Computed properties of TaW2N3 (P63mc)

The starting structure is that of WN (P6_3mc), with 1/3 of the W replaced by Ta in one ordered arrangement.

Method
Our DFT code relaxed the cell in r2SCAN, with our DFT code's soft PAW datasets, plane waves to 500 eV, Gaussian smearing of 0.1 eV. That geometry also served for the hybrid HSE06 (our DFT code). A copy was also relaxed with PBEsol (our DFT code).

Computing times, on virtual CPUs of a shared AMD EPYC server
Method | k-points | One run
r2SCAN (our DFT code) | 13×13×2 | 86 s on 1 CPU
r2SCAN (VASP) | 13×13×2 | not given
PBEsol (our DFT code) | 13×13×2 | 30 s on 1 CPU
MS1 (VASP) | 13×13×2 | not given
SCAN (VASP) | 13×13×2 | not given
HSE06 (our DFT code) | 12×12×2 | 3 min on 6 CPUs
One run is the wall time to compute the 12-atom cell from scratch, at fixed geometry with those k-points, plus any analysis of its bands, orbitals and charges, which differs between methods.

HSE06 tends to make a metal's bands too wide and its moments too large, so a GGA is often nearer to measurement. The density of states is a broadened average over interpolated bands, and can be 20% or more from the value at the Fermi level itself.

Properties
Property | Method and value
Formation energy (eV/atom) | r2SCAN gives −0.328, PBEsol gives −0.382
Volume per atom (Å³) | r2SCAN gives 12.13, PBEsol gives 11.97
Bulk modulus (GPa) | PBEsol gives 292
Density of states within 0.4 eV of E_F (states/eV per atom) | r2SCAN gives 0.65, HSE06 gives 0.55, PBEsol gives 0.67
Highest phonon at Γ (cm⁻¹) | PBEsol gives 736

It has no band gap in r2SCAN, and the states at the Fermi level are mainly W d and Ta d. It has none in HSE06 either. Local-orbital PBEsol in the program SIESTA disagrees on the formation energy, giving −0.601 eV/atom. The machine-learned potential MACE-MPA-0 disagrees on the bulk modulus, giving 191 GPa.

Stability
At 0 K, PBEsol finds an imaginary vibration in a supercell of 600 atoms, which may only come from too few k-points.

Structure
The crystal is hexagonal (P63mc). Its primitive cell in extended XYZ format, in Å:
12
Lattice="2.9887 0 0 -1.4943 2.5883 0 0 0 18.8149" pbc="T T T"
N 0 1.726 0.193
N 1.494 0.863 3.351
N 0 1.726 6.438
N 1.494 0.863 9.6
N 0 1.726 12.759
N 1.494 0.863 15.846
Ta 0 1.726 2.17
Ta 1.494 0.863 11.577
W 1.494 0.863 5.3
W 0 1.726 8.418
W 0 1.726 14.707
W 1.494 0.863 17.826